Trigonal Rb3AuC4N4 from first principles

Rb3AuC4N4 was derived from K3CuC4N4 (R3c) by replacing Cu by Au, then replacing K by Rb.

We optimised the atoms and lattice with plane-wave r2SCAN in our DFT code, keeping the symmetry. We then ran G0W0@r2SCAN (VASP) on the result. For comparison we relaxed it with PBEsol (our DFT code).

Computing times, on virtual CPUs of a shared AMD EPYC server
Method | k-points | One run
r2SCAN (our DFT code) | 3×3×3 | 73 s on 1 CPU
PBEsol (our DFT code) | 3×3×3 | 42 s on 1 CPU
r2SCAN+SOC (our DFT code) | 3×3×3 | 50 s on 4 CPUs
r2SCAN0 (our DFT code) | 2×2×2 | 74 s on 2 CPUs
HSE06 (our DFT code) | 2×2×2 | 68 s on 2 CPUs
G0W0@r2SCAN (VASP) | 2×2×2 | not given
evGW@r2SCAN (VASP) | 1×1×1 | not given
One run is the wall time to compute the 24-atom cell from scratch, at fixed geometry with those k-points, plus any analysis of its bands, orbitals and charges, which differs between methods. Semilocal runs correct the energies, forces and stresses of r2SCAN0 (our DFT code) and HSE06 (our DFT code) for a coarse k-mesh, and a single run's time leaves them out.

The G0W0@r2SCAN gap is rough, as its basis and k-mesh aren't fully converged. The formation energy's elemental references include diamond-cubic C.

{"space_group": "R3c (No. 161, hexagonal axes)", "abc_angstrom": [10.084, 10.084, 18.186], "angles": [90, 90, 120], "sites": [["C", "6a", 0, 0, 0.1752], ["C", "18b", 0.1909, 0.2036, 0.0205], ["N", "6a", 0, 0, 0.2395], ["N", "18b", 0.0092, 0.3748, 0.1706], ["Rb", "18b", 0.0358, 0.4165, 0.0042], ["Au", "6a", 0, 0, 0.0579]]}

Property | r2SCAN | G0W0@r2SCAN | PBEsol
Band gap (eV) | 4.68 | 6.78 | 4.44
Formation energy (eV/atom) | −0.269 | n/a | −0.132
Volume per atom (Å³) | 22.24 | n/a | 22.09
Mean static permittivity | n/a | n/a | 6.6
Bulk modulus (GPa) | n/a | n/a | 13
Harmonic-mean electron mass (m_e) | 2.217 | n/a | 3.103

In r2SCAN the gap is direct. In VASP, PBEsol gives a harmonic-mean electron mass of 3.367 m_e (while in our DFT code it gives 3.103 m_e). evGW@r2SCAN tends to overestimate gaps. The self-consistent evGW@r2SCAN in the program VASP gives a band gap of 7.57 eV.

At 0 K, r2SCAN finds a vibration that is very soft or unstable, though PBEsol finds no imaginary vibration at the zone centre.